Relaxed structures: Hf2ZrTaSi4

In Hf2ZrTaSi4 at 12 GPa, every Ta atom was replaced by V, Nb or W. Each began in the structure of Hf2ZrTaSi4, and the atoms and the lattice relaxed at 12 GPa within its symmetry.

Hf2ZrTaSi4 (Pmmm), at 12 GPa, relaxed in r2SCAN (VASP):
{"group": "Pmmm", "cell": {"a": 3.735, "b": 4.532, "c": 7.472}, "sites": [["Hf", "1d", 0.5, 0, 0.5], ["Hf", "1g", 0, 0.5, 0.5], ["Si", "2q", 0, 0, 0.2496], ["Si", "2t", 0.5, 0.5, 0.2466], ["Ta", "1e", 0, 0.5, 0], ["Zr", "1b", 0.5, 0, 0]]}

Hf2ZrVSi4 (Pmmm), at 12 GPa, relaxed in r2SCAN (VASP):
{"group": "Pmmm", "cell": {"a": 3.686, "b": 4.386, "c": 7.506}, "sites": [["Hf", "1d", 0.5, 0, 0.5], ["Hf", "1g", 0, 0.5, 0.5], ["Si", "2q", 0, 0, 0.2466], ["Si", "2t", 0.5, 0.5, 0.2392], ["V", "1e", 0, 0.5, 0], ["Zr", "1b", 0.5, 0, 0]]}

Hf2ZrVSi4 (Pmmm), at 12 GPa, relaxed in PBE (VASP):
{"group": "Pmmm", "cell": {"a": 3.708, "b": 4.401, "c": 7.513}, "sites": [["Hf", "1d", 0.5, 0, 0.5], ["Hf", "1g", 0, 0.5, 0.5], ["Si", "2q", 0, 0, 0.2459], ["Si", "2t", 0.5, 0.5, 0.2386], ["V", "1e", 0, 0.5, 0], ["Zr", "1b", 0.5, 0, 0]]}

Hf2ZrNbSi4 (Pmmm), at 12 GPa, relaxed in r2SCAN (VASP):
{"group": "Pmmm", "cell": {"a": 3.734, "b": 4.515, "c": 7.5}, "sites": [["Hf", "1d", 0.5, 0, 0.5], ["Hf", "1g", 0, 0.5, 0.5], ["Nb", "1e", 0, 0.5, 0], ["Si", "2q", 0, 0, 0.2498], ["Si", "2t", 0.5, 0.5, 0.2473], ["Zr", "1b", 0.5, 0, 0]]}

Hf2ZrNbSi4 (Pmmm), at 12 GPa, relaxed in PBE (VASP):
{"group": "Pmmm", "cell": {"a": 3.753, "b": 4.517, "c": 7.516}, "sites": [["Hf", "1d", 0.5, 0, 0.5], ["Hf", "1g", 0, 0.5, 0.5], ["Nb", "1e", 0, 0.5, 0], ["Si", "2q", 0, 0, 0.249], ["Si", "2t", 0.5, 0.5, 0.2467], ["Zr", "1b", 0.5, 0, 0]]}

Hf2ZrWSi4 (Pmmm), at 12 GPa, relaxed in r2SCAN (VASP):
{"group": "Pmmm", "cell": {"a": 3.688, "b": 4.515, "c": 7.452}, "sites": [["Hf", "1d", 0.5, 0, 0.5], ["Hf", "1g", 0, 0.5, 0.5], ["Si", "2q", 0, 0, 0.2486], ["Si", "2t", 0.5, 0.5, 0.244], ["W", "1e", 0, 0.5, 0], ["Zr", "1b", 0.5, 0, 0]]}

Hf2ZrWSi4 (Pmmm), at 12 GPa, relaxed in PBE (VASP):
{"group": "Pmmm", "cell": {"a": 3.718, "b": 4.525, "c": 7.453}, "sites": [["Hf", "1d", 0.5, 0, 0.5], ["Hf", "1g", 0, 0.5, 0.5], ["Si", "2q", 0, 0, 0.2478], ["Si", "2t", 0.5, 0.5, 0.2434], ["W", "1e", 0, 0.5, 0], ["Zr", "1b", 0.5, 0, 0]]}
